Relaxed structures: NiCd3

Films of NiCd3 with (111) faces were cut to different thicknesses. Each has the bulk's composition, and bare surfaces. The in-plane lattice was held at the bulk's, and all atoms relaxed.

NiCd3 (Pm-3m), relaxed in r2SCAN (VASP):
{"group": "Pm-3m", "cell": {"a": 4.131}, "sites": [["Cd", "3c", 0, 0.5, 0.5], ["Ni", "1a", 0, 0, 0]]}

The (111) surface of NiCd3 (Pm-3m), 4.7 Å film, relaxed in r2SCAN (VASP):
8
Lattice="5.8418 0 0 -2.9209 5.0591 0 0 0 15.3642" pbc="T T F"
Cd 0 1.677 6.331
Cd -1.469 4.221 6.331
Cd 1.469 4.221 6.331
Ni 2.921 1.686 6.928
Ni 0 3.373 8.436
Cd 1.452 0.838 9.033
Cd 4.39 0.838 9.033
Cd 2.921 3.383 9.033

The (111) surface of NiCd3 (Pm-3m), 4.7 Å film, relaxed in PBEsol (VASP):
8
Lattice="5.7911 0 0 -2.8955 5.0152 0 0 0 15.3642" pbc="T T F"
Cd 0 1.663 6.35
Cd -1.455 4.184 6.35
Cd 1.455 4.184 6.35
Ni 2.896 1.672 6.906
Ni 0 3.343 8.458
Cd 1.44 0.832 9.014
Cd 4.351 0.832 9.014
Cd 2.896 3.352 9.014

The (111) surface of NiCd3 (Pm-3m), 7.1 Å film, relaxed in r2SCAN (VASP):
12
Lattice="5.8418 0 0 -2.9209 5.0591 0 0 0 17.7284" pbc="T T F"
Cd 0 1.707 6.314
Cd -1.443 4.206 6.314
Cd 1.443 4.206 6.314
Ni 2.921 1.686 6.79
Cd 1.46 0.843 8.864
Cd 4.381 0.843 8.864
Ni 0 3.373 8.864
Cd 2.921 3.373 8.864
Ni 0 0 10.938
Cd -1.443 2.54 11.414
Cd 1.443 2.54 11.414
Cd 0 5.038 11.414

The (111) surface of NiCd3 (Pm-3m), 7.1 Å film, relaxed in PBEsol (VASP):
12
Lattice="5.7911 0 0 -2.8955 5.0152 0 0 0 17.7284" pbc="T T F"
Cd 0 1.692 6.349
Cd -1.43 4.169 6.349
Cd 1.43 4.169 6.349
Ni 2.896 1.672 6.793
Cd 1.448 0.836 8.864
Cd 4.343 0.836 8.864
Ni 0 3.343 8.864
Cd 2.896 3.343 8.864
Ni 0 0 10.935
Cd -1.43 2.518 11.379
Cd 1.43 2.518 11.379
Cd 0 4.995 11.379

The (111) surface of NiCd3 (Pm-3m), 9.5 Å film, relaxed in r2SCAN (VASP):
16
Lattice="5.8418 0 0 -2.9209 5.0591 0 0 0 20.0926" pbc="T T F"
Cd 0 1.712 6.216
Cd -1.438 4.203 6.216
Cd 1.438 4.203 6.216
Ni 2.921 1.686 6.694
Cd 1.46 0.843 8.778
Cd 4.382 0.843 8.778
Cd 2.921 3.373 8.778
Ni 0 3.373 9.197
Ni 0 0 10.895
Cd 2.921 0 11.314
Cd -1.46 2.53 11.314
Cd 1.46 2.53 11.314
Ni 2.921 1.686 13.398
Cd 0 1.66 13.876
Cd -1.483 4.229 13.876
Cd 1.483 4.229 13.876

The (111) surface of NiCd3 (Pm-3m), 9.5 Å film, relaxed in PBEsol (VASP):
16
Lattice="5.7911 0 0 -2.8955 5.0152 0 0 0 20.0926" pbc="T T F"
Cd 0 1.698 6.309
Cd -1.425 4.166 6.309
Cd 1.425 4.166 6.309
Ni 2.896 1.672 6.747
Cd 1.442 0.832 8.82
Cd 4.349 0.832 8.82
Cd 2.896 3.351 8.82
Ni 0 3.343 9.101
Ni 0 0 10.992
Cd -1.442 2.511 11.273
Cd 1.442 2.511 11.273
Cd 0 5.008 11.273
Ni 2.896 1.672 13.346
Cd 0 1.646 13.784
Cd -1.47 4.192 13.784
Cd 1.47 4.192 13.784
